Computed properties of Ba2PdCu3Ga4 (P-4m2)

This crystal was modelled from Ba2PdAu3Ga4 (P-4m2) by replacing Au by Cu.

The geometry is from r2SCAN (our DFT code, 500 eV cutoff) under symmetry constraints. Values from the hybrid HSE12s (our DFT code), PBEsol (our DFT code) and the machine-learned potential PET-OMat-S follow a separate relaxation.

Computing times, on virtual CPUs of a shared AMD EPYC server
Method | k-points | One run
r2SCAN (our DFT code) | 7×7×3 | 87 s on 1 CPU
PBEsol (our DFT code) | 7×7×3 | 43 s on 1 CPU
MS1 (VASP) | 7×7×3 | not given
r2SCAN+SOC (our DFT code) | 7×7×3 | 1.8 min on 2 CPUs
HSE12s (our DFT code) | 7×7×3 | 1.8 min on 6 CPUs
PET-OMat-S | n/a | under 1 s on 1 CPU
One run is the wall time to compute the 10-atom cell from scratch, at fixed geometry with those k-points, plus any analysis of its bands, orbitals and charges, which differs between methods.

r2SCAN: This metal's shear constants change too much with the k-mesh or smearing to give. HSE12s tends to make a metal's bands too wide and its moments too large, so a GGA is often nearer to measurement. HSE12s is a refit of the screened hybrid HSE06, with more exact exchange of half the range. The density of states is a broadened average over interpolated bands, and can be 20% or more from the value at the Fermi level itself.

The crystal is tetragonal (P-4m2). Its primitive cell in POSCAR format:
Ba2PdCu3Ga4
1.0
4.3858 0 0
0 4.3858 0
0 0 10.9924
Ga Pd Ba Cu
4 1 2 3
Direct
0.5 0.5 0.5
0 0 0.5
0 0.5 0.8925
0.5 0 0.1075
0 0 0
0 0.5 0.2504
0.5 0 0.7496
0.5 0.5 0
0 0.5 0.6118
0.5 0 0.3882

Formation energy (eV/atom): r2SCAN gives −0.360, PBEsol gives −0.342, PET-OMat-S gives −0.323
Volume per atom (Å³): r2SCAN gives 21.14, HSE12s gives 21.81, PBEsol gives 19.98, PET-OMat-S gives 21.32
Bulk modulus (GPa): r2SCAN gives 39, PBEsol gives 60
Density of states at E_F (states/eV per atom): r2SCAN gives 0.45, HSE12s gives 0.43, PBEsol gives 0.57
Shear modulus (GPa): PBEsol gives 15
Debye temperature from elasticity (K): PBEsol gives 178
Highest phonon at Γ (cm⁻¹): PBEsol gives 210, PET-OMat-S gives 186

It has no band gap in r2SCAN. It has none in HSE12s either.

At 0 K, PBEsol finds no imaginary vibration at the zone centre, though PET-OMat-S finds a vibration that is very soft or unstable.